Relaxed structures: Li2HfMoO6

In Li2HfMoO6, every Hf atom was replaced by Ti or Sn. Each began in the structure of Li2HfMoO6, and the atoms and the lattice relaxed within its symmetry.

Li2TiMoO6 (R-3), held on the lattice of Li2HfMoO6, relaxed in LDA (VASP):
{"group": "R-3", "cell": {"a": 5.052, "c": 14.012}, "sites": [["Li", "6c", 0, 0, 0.2911], ["Mo", "3a", 0, 0, 0], ["O", "18f", 0.0041, 0.6093, 0.2548], ["Ti", "3b", 0, 0, 0.5]]}
